Relaxed structures: Zr2GeSiO8

One point defect at a time was put into Zr2GeSiO8: O vacancy (next to 1 Ge); Zr vacancy (site 1 of 2); Ge-on-Zr antisite (site 2 of 2). The perfect cell has 24 atoms. Its lattice was held, and the atoms relaxed.

A neutral Zr vacancy (site 1 of 2) in Zr2GeSiO8 (I-4), 24-atom cell, spin-polarized, relaxed in PBE (VASP):
23
Lattice="-2.4219 -2.4219 -5.3307 2.4219 2.4219 -5.3307 4.8438 -4.8438 0" pbc="T T T"
Ge 0 0 -10.649
O 3.616 -3.175 -8.847
O 1.228 -1.668 -8.847
Zr 2.523 -4.919 -8.01
Zr 2.321 0.075 -8.01
O 0.877 -3.69 -7.152
O 5.708 -3.461 -7.247
O -0.864 -1.383 -7.247
O 3.967 -1.154 -7.152
O 2.96 -3.616 -6.282
O 1.884 -1.227 -6.282
Ge 2.422 -2.422 -4.934
O 0.843 -3.172 -4.525
O 4 -1.672 -4.525
O 6.045 -3.286 -4.334
O -1.202 -1.557 -4.334
O 3.291 -3.717 -3.536
O 1.553 -1.127 -3.536
Si 2.354 -4.782 -2.682
Si 2.489 -0.061 -2.682
O 4.024 -3.535 -0.886
O 0.82 -1.309 -0.886
Zr 2.422 -2.422 -0.02
